Relaxed structures: Pr2BiO2

Films of Pr2BiO2 with (100) faces were cut to different thicknesses. Each has the bulk's composition, and bare surfaces. The in-plane lattice was held at the bulk's, and all atoms relaxed.

The (100) surface of Pr2BiO2 (I4/mmm), 5.9 Å film, spin-polarized, relaxed in PBEsol:
15
Lattice="13.235 0 0 0 3.9445 0 0 0 16.9445" pbc="T T F"
O 3.053 0 6.473
O 10.182 0 6.473
Pr 2.088 1.972 6.565
Pr 11.147 1.972 6.565
Bi 6.617 1.972 6.981
Bi 0 0 8.472
Pr 4.327 0 8.472
Pr 8.908 0 8.472
O 3.163 1.972 8.472
O 10.072 1.972 8.472
Bi 6.617 1.972 9.964
Pr 2.088 1.972 10.379
Pr 11.147 1.972 10.379
O 3.053 0 10.472
O 10.182 0 10.472
